Computed properties of Pb4Si4Ge5C3 (Imm2)

This crystal was derived from SnSiGe2 (Amm2; itself made from Si by substitution) by replacing Sn by Pb, then replacing 37.5% of the Ge by C in an ordered pattern.

Structure relaxed by r2SCAN in the program VASP. Relaxed separately: the machine-learned potential PET-MAD-S 1.6 and vdW-DF2 (VASP).

Computing times, on virtual CPUs of a shared Intel Xeon server
Method | k-points | One run
r2SCAN (VASP) | 5×5×5 | not given
r2SCAN (GPAW) | 5×5×5 | 22 min on 8 CPUs
vdW-DF2 (VASP) | 5×5×5 | not given
PET-MAD-S 1.6 | n/a | under 1 s on 1 CPU
One run is the wall time to compute the 16-atom cell from scratch, at fixed geometry with those k-points, plus any analysis of its bands, orbitals and charges, which differs between methods.

An atom moved by 0.9 Å as the cell relaxed, so its bonds may not be those that it was built with. The formation energy's elemental references include diamond-cubic C. vdW-DF2 is the second nonlocal van der Waals functional, made for molecules. The density of states is a broadened average over interpolated bands, and can be 20% or more from the value at the Fermi level itself.

Property | Method and value
Formation energy (eV/atom) | r2SCAN gives 0.500, PET-MAD-S 1.6 gives 0.497, vdW-DF2 gives 0.479
Volume per atom (Å³) | r2SCAN gives 21.38, PET-MAD-S 1.6 gives 21.38, vdW-DF2 gives 25.02
Bulk modulus (GPa) | PET-MAD-S 1.6 gives 65
Density of states within 0.4 eV of E_F (states/eV per atom) | r2SCAN gives 0.28, vdW-DF2 gives 0.44

It has no band gap in r2SCAN, and the states at the Fermi level are mainly Ge p, C p and Pb p.

At 0 K, PET-MAD-S 1.6 finds no imaginary vibration at the zone centre. In r2SCAN it is unstable against its elements.

data_Pb4Si4Ge5C3
_symmetry_space_group_name_H-M 'Imm2'
_symmetry_Int_Tables_number 44
_cell_length_a 7.142
_cell_length_b 8.277
_cell_length_c 11.571
_cell_angle_alpha 90
_cell_angle_beta 90
_cell_angle_gamma 90
loop_
_atom_site_label
_atom_site_fract_x
_atom_site_fract_y
_atom_site_fract_z
Si1 0.2731 0.2223 0.3957
C1 0 0 0.6139
Ge1 0 0.5 0.0687
Ge2 0 0.2045 0.5208
C2 0 0.3055 0.9701
Ge3 0.183 0 0.2782
Pb1 0 0 0.0524
Pb2 0.5 0 0.134
Pb3 0.243 0 0.755